Relaxed structures: BaIrNiAs2

One point defect at a time was put into BaIrNiAs2: Ni vacancy; Ba vacancy; Ni interstitial. The perfect cell has 25 atoms. Its lattice was held, and the atoms relaxed.

BaIrNiAs2 (I-4m2), relaxed in PBEsol:
{"group": "I-4m2", "cell": {"a": 3.981, "c": 12.683}, "sites": [["As", "4e", 0, 0, 0.3564], ["Ba", "2a", 0, 0, 0], ["Ir", "2d", 0, 0.5, 0.75], ["Ni", "2c", 0, 0.5, 0.25]]}

BaIrNiAs2 (I-4m2), relaxed in r2SCAN+rVV10:
{"group": "I-4m2", "cell": {"a": 4.016, "c": 12.736}, "sites": [["As", "4e", 0, 0, 0.354], ["Ba", "2a", 0, 0, 0], ["Ir", "2d", 0, 0.5, 0.75], ["Ni", "2c", 0, 0.5, 0.25]]}

A neutral Ni vacancy in BaIrNiAs2 (I-4m2), 25-atom cell, relaxed in r2SCAN:
{"group": "I-4", "cell": {"a": 9.063, "c": 12.741}, "sites": [["As", "4e", 0, 0, 0.1443], ["As", "8g", 0.0957, 0.6959, 0.6556], ["As", "8g", 0.0987, 0.6978, 0.354], ["Ba", "2b", 0, 0, 0.5], ["Ba", "8g", 0.101, 0.6985, 0.9968], ["Ir", "2c", 0, 0.5, 0.25], ["Ir", "8g", 0.1046, 0.1949, 0.7507], ["Ni", "8g", 0.103, 0.1969, 0.2509]]}

A neutral Ni vacancy in BaIrNiAs2 (I-4m2), 25-atom cell, relaxed in PBEsol:
{"group": "I-4", "cell": {"a": 8.901, "c": 12.683}, "sites": [["As", "4e", 0, 0, 0.139], ["As", "8g", 0.0946, 0.3136, 0.3454], ["As", "8g", 0.0978, 0.3017, 0.641], ["Ba", "2b", 0, 0, 0.5], ["Ba", "8g", 0.1024, 0.3016, 0.0024], ["Ir", "2d", 0, 0.5, 0.75], ["Ir", "8g", 0.102, 0.809, 0.2509], ["Ni", "8g", 0.1055, 0.8001, 0.7491]]}

A neutral Ni vacancy in BaIrNiAs2 (I-4m2), 25-atom cell, relaxed in r2SCAN+rVV10:
{"group": "I-4", "cell": {"a": 8.981, "c": 12.736}, "sites": [["As", "4e", 0, 0, 0.1424], ["As", "8g", 0.0954, 0.3079, 0.345], ["As", "8g", 0.0983, 0.3019, 0.644], ["Ba", "2b", 0, 0, 0.5], ["Ba", "8g", 0.1016, 0.3015, 0.0027], ["Ir", "2d", 0, 0.5, 0.75], ["Ir", "8g", 0.1034, 0.8065, 0.25], ["Ni", "8g", 0.1042, 0.8019, 0.7491]]}

A neutral Ba vacancy in BaIrNiAs2 (I-4m2), 25-atom cell, relaxed in r2SCAN:
{"group": "I-4", "cell": {"a": 9.063, "c": 12.741}, "sites": [["As", "4e", 0, 0, 0.3619], ["As", "8g", 0.0988, 0.6993, 0.1513], ["As", "8g", 0.0989, 0.702, 0.8492], ["Ba", "8g", 0.1216, 0.6906, 0.4987], ["Ir", "2d", 0, 0.5, 0.75], ["Ir", "8g", 0.099, 0.1961, 0.2537], ["Ni", "2c", 0, 0.5, 0.25], ["Ni", "8g", 0.1002, 0.1973, 0.7461]]}

A neutral Ba vacancy in BaIrNiAs2 (I-4m2), 25-atom cell, relaxed in PBEsol:
{"group": "I-4", "cell": {"a": 8.901, "c": 12.683}, "sites": [["As", "4e", 0, 0, 0.3656], ["As", "8g", 0.0988, 0.3004, 0.8529], ["As", "8g", 0.0991, 0.298, 0.1459], ["Ba", "8g", 0.1186, 0.3095, 0.5013], ["Ir", "2c", 0, 0.5, 0.25], ["Ir", "8g", 0.0988, 0.8042, 0.7465], ["Ni", "2d", 0, 0.5, 0.75], ["Ni", "8g", 0.0999, 0.8015, 0.2534]]}

A neutral Ba vacancy in BaIrNiAs2 (I-4m2), 25-atom cell, relaxed in r2SCAN+rVV10:
{"group": "I-4", "cell": {"a": 8.981, "c": 12.736}, "sites": [["As", "4e", 0, 0, 0.3633], ["As", "8g", 0.0989, 0.298, 0.1486], ["As", "8g", 0.099, 0.3008, 0.8504], ["Ba", "8g", 0.1203, 0.3094, 0.5012], ["Ir", "2c", 0, 0.5, 0.25], ["Ir", "8g", 0.0988, 0.8042, 0.7466], ["Ni", "2d", 0, 0.5, 0.75], ["Ni", "8g", 0.1001, 0.8021, 0.2536]]}

A neutral Ni interstitial in BaIrNiAs2 (I-4m2), 25-atom cell, relaxed in r2SCAN:
26
Lattice="-8.1064 4.0532 0 -4.0532 -8.1064 0 -2.0266 6.0798 6.3703" pbc="T T T"
Ba -8.189 -4.09 0.157
Ba -8.222 4.126 0.382
As -6.252 1.853 1.838
As -6.152 -2.065 1.896
As -10.168 2.085 1.947
As -10.182 -2.181 1.99
As -2.272 2.059 2.058
Ni -5.262 -4.132 2.331
Ni -10.357 -0.041 3.103
Ni -6.341 3.816 3.148
Ir -8.198 -1.658 3.155
Ir -8.184 1.567 3.194
Ni -10.376 4.149 3.234
Ir -4.05 -1.947 3.256
Ir -4.346 1.981 3.261
Ir -8.138 5.894 3.267
Ni -6.053 -0.105 3.412
Ni -6.246 -2.991 4.203
As -4.232 4.172 4.267
As -8.347 3.754 4.367
As -12.326 -0.04 4.481
As -4.097 -0.001 4.669
As -8.036 -0.055 4.909
Ba -6.013 2.137 6.246
Ba -6.191 6.005 6.332
Ba -10.242 6.104 6.253

A neutral Ni interstitial in BaIrNiAs2 (I-4m2), 25-atom cell, relaxed in PBEsol:
26
Lattice="-7.9616 3.9808 0 -3.9808 -7.9616 0 -1.9904 5.9712 6.3416" pbc="T T T"
Ba -4.076 -0.071 0.037
Ba -8.024 -4.062 0.132
Ba -0.188 0.127 0.299
As -10.077 -2.01 1.776
As -6.13 1.897 1.783
As -10.002 1.985 1.807
As -6.134 -2.047 1.895
As -2.151 1.951 2.045
Ni -5.134 -4.058 2.28
Ni -10.113 0.012 3.136
Ni -6.08 3.878 3.12
Ir -8.203 -1.878 3.201
Ir -3.992 -1.884 3.155
Ir -4.233 1.786 3.214
Ir -8.052 1.898 3.216
Ni -6.137 -0.108 3.347
Ni -10.017 3.94 3.307
Ir -7.913 5.861 3.314
Ni -6.121 -3.002 4.186
As -4.081 3.902 4.392
As -12.072 0.001 4.546
As -8.047 3.872 4.608
As -4.041 -0.079 4.691
As -8.134 -0.009 4.658
Ba -5.955 2.006 6.185
Ba -10.05 5.996 6.293

A neutral Ni interstitial in BaIrNiAs2 (I-4m2), 25-atom cell, relaxed in r2SCAN+rVV10:
26
Lattice="-8.0329 4.0164 0 -4.0164 -8.0329 0 -2.0082 6.0247 6.3678" pbc="T T T"
Ba -8.119 -4.064 0.157
Ba -8.148 4.082 0.38
As -6.192 1.834 1.823
As -6.107 -2.032 1.867
As -10.071 2.061 1.913
As -10.109 -2.157 1.955
As -2.251 2.031 2.053
Ni -5.22 -4.085 2.328
Ir -8.142 -1.631 3.138
Ni -10.276 -0.041 3.102
Ni -6.274 3.787 3.142
Ir -4.009 -1.923 3.236
Ir -8.109 1.551 3.197
Ni -10.255 4.094 3.233
Ir -4.309 1.951 3.268
Ir -8.071 5.846 3.279
Ni -5.999 -0.12 3.45
Ni -6.192 -2.923 4.199
As -4.191 4.135 4.27
As -8.252 3.719 4.398
As -12.221 -0.03 4.49
As -4.036 -0.012 4.686
As -7.972 -0.059 4.921
Ba -5.951 2.116 6.252
Ba -6.136 5.944 6.331
Ba -10.152 6.051 6.252
